Relaxed structures: Ba3Nb2SnO9

Biaxial strain was applied to Ba3Nb2SnO9 in the (10-10) plane. Positive strain is tensile. Indices refer to the conventional cell of the ordered crystal (P-3m1). On the cubic axes of the simpler crystal in which Nb and Sn aren't told apart, (10-10) is of the type {211}. The atoms and the rest of the lattice relaxed, so that the only stress is the imposed one.

Ba3Nb2SnO9 (P-3m1), -2% biaxial strain in the (10-10) plane, relaxed in r2SCAN (VASP):
{"group": "C2/m", "cell": {"a": 10.257, "b": 5.709, "c": 6.98, "beta": 90.27}, "sites": [["Ba", "2a", 0, 0, 0], ["Ba", "4i", 0.1675, 0.5, 0.6622], ["Nb", "4i", 0.1659, 0.5, 0.1586], ["O", "2b", 0, 0.5, 0], ["O", "4e", 0.25, 0.25, 0], ["O", "4i", 0.1673, 0, 0.6684], ["O", "8j", 0.0834, 0.2515, 0.3318], ["Sn", "2c", 0, 0, 0.5]]}

Ba3Nb2SnO9 (P-3m1), -2% biaxial strain in the (10-10) plane, relaxed in PBEsol (VASP):
{"group": "C2/m", "cell": {"a": 10.208, "b": 5.678, "c": 6.939, "beta": 90.39}, "sites": [["Ba", "2a", 0, 0, 0], ["Ba", "4i", 0.1675, 0.5, 0.6626], ["Nb", "4i", 0.166, 0.5, 0.1583], ["O", "2b", 0, 0.5, 0], ["O", "4e", 0.25, 0.25, 0], ["O", "4i", 0.1682, 0, 0.669], ["O", "8j", 0.0837, 0.2522, 0.3314], ["Sn", "2c", 0, 0, 0.5]]}

Ba3Nb2SnO9 (P-3m1), -1% biaxial strain in the (10-10) plane, relaxed in r2SCAN (VASP):
{"group": "C2/m", "cell": {"a": 10.172, "b": 5.768, "c": 7.052, "beta": 90.12}, "sites": [["Ba", "2a", 0, 0, 0], ["Ba", "4i", 0.1671, 0.5, 0.6619], ["Nb", "4i", 0.1663, 0.5, 0.1586], ["O", "2b", 0, 0.5, 0], ["O", "4e", 0.25, 0.25, 0], ["O", "4i", 0.1674, 0, 0.6683], ["O", "8j", 0.0836, 0.2513, 0.3319], ["Sn", "2c", 0, 0, 0.5]]}

Ba3Nb2SnO9 (P-3m1), -1% biaxial strain in the (10-10) plane, relaxed in PBEsol (VASP):
{"group": "C2/m", "cell": {"a": 10.121, "b": 5.736, "c": 7.009, "beta": 90.18}, "sites": [["Ba", "2a", 0, 0, 0], ["Ba", "4i", 0.1671, 0.5, 0.6623], ["Nb", "4i", 0.1663, 0.5, 0.1582], ["O", "2b", 0, 0.5, 0], ["O", "4e", 0.25, 0.25, 0], ["O", "4i", 0.1681, 0, 0.6688], ["O", "8j", 0.0839, 0.2522, 0.3314], ["Sn", "2c", 0, 0, 0.5]]}

Ba3Nb2SnO9 (P-3m1), +1% biaxial strain in the (10-10) plane, relaxed in r2SCAN (VASP):
{"group": "C2/m", "cell": {"a": 10.014, "b": 5.884, "c": 7.194, "beta": 90.09}, "sites": [["Ba", "2a", 0, 0, 0], ["Ba", "4i", 0.1663, 0.5, 0.3387], ["Nb", "4i", 0.1671, 0.5, 0.8415], ["O", "2b", 0, 0.5, 0], ["O", "4e", 0.25, 0.25, 0], ["O", "4i", 0.1676, 0, 0.3318], ["O", "8j", 0.084, 0.2511, 0.668], ["Sn", "2c", 0, 0, 0.5]]}

Ba3Nb2SnO9 (P-3m1), +1% biaxial strain in the (10-10) plane, relaxed in PBEsol (VASP):
{"group": "C2/m", "cell": {"a": 9.957, "b": 5.852, "c": 7.151, "beta": 90.15}, "sites": [["Ba", "2a", 0, 0, 0], ["Ba", "4i", 0.1662, 0.5, 0.3383], ["Nb", "4i", 0.167, 0.5, 0.8419], ["O", "2b", 0, 0.5, 0], ["O", "4e", 0.25, 0.25, 0], ["O", "4i", 0.1681, 0, 0.3313], ["O", "8j", 0.0842, 0.2522, 0.6687], ["Sn", "2c", 0, 0, 0.5]]}

Ba3Nb2SnO9 (P-3m1), +2% biaxial strain in the (10-10) plane, relaxed in r2SCAN (VASP):
{"group": "C2/m", "cell": {"a": 9.941, "b": 5.943, "c": 7.265, "beta": 90.15}, "sites": [["Ba", "2a", 0, 0, 0], ["Ba", "4i", 0.1658, 0.5, 0.3391], ["Nb", "4i", 0.1675, 0.5, 0.8415], ["O", "2b", 0, 0.5, 0], ["O", "4e", 0.25, 0.25, 0], ["O", "4i", 0.1677, 0, 0.3319], ["O", "8j", 0.084, 0.251, 0.6681], ["Sn", "2c", 0, 0, 0.5]]}

Ba3Nb2SnO9 (P-3m1), +2% biaxial strain in the (10-10) plane, relaxed in PBEsol (VASP):
{"group": "C2/m", "cell": {"a": 9.882, "b": 5.91, "c": 7.222, "beta": 90.26}, "sites": [["Ba", "2a", 0, 0, 0], ["Ba", "4i", 0.1657, 0.5, 0.3386], ["Nb", "4i", 0.1674, 0.5, 0.8419], ["O", "2b", 0, 0.5, 0], ["O", "4e", 0.25, 0.25, 0], ["O", "4i", 0.168, 0, 0.3313], ["O", "8j", 0.0844, 0.2523, 0.6687], ["Sn", "2c", 0, 0, 0.5]]}

Ba3Nb2SnO9 (P-3m1), +2% biaxial strain in the (10-10) plane, other dimensions held, relaxed in r2SCAN (VASP):
{"group": "C2/m", "cell": {"a": 10.091, "b": 5.943, "c": 7.265, "beta": 90.0}, "sites": [["Ba", "2a", 0, 0, 0], ["Ba", "4i", 0.1661, 0.5, 0.6603], ["Nb", "4i", 0.1672, 0.5, 0.158], ["O", "2b", 0, 0.5, 0], ["O", "4e", 0.25, 0.25, 0], ["O", "4i", 0.1676, 0, 0.6685], ["O", "8j", 0.084, 0.2512, 0.3319], ["Sn", "2c", 0, 0, 0.5]]}

Ba3Nb2SnO9 (P-3m1), +2% biaxial strain in the (10-10) plane, other dimensions held, relaxed in PBEsol (VASP):
{"group": "C2/m", "cell": {"a": 10.036, "b": 5.91, "c": 7.222, "beta": 90.0}, "sites": [["Ba", "2a", 0, 0, 0], ["Ba", "4i", 0.1661, 0.5, 0.6607], ["Nb", "4i", 0.1671, 0.5, 0.1575], ["O", "2b", 0, 0.5, 0], ["O", "4e", 0.25, 0.25, 0], ["O", "4i", 0.1681, 0, 0.669], ["O", "8j", 0.0843, 0.2524, 0.3311], ["Sn", "2c", 0, 0, 0.5]]}
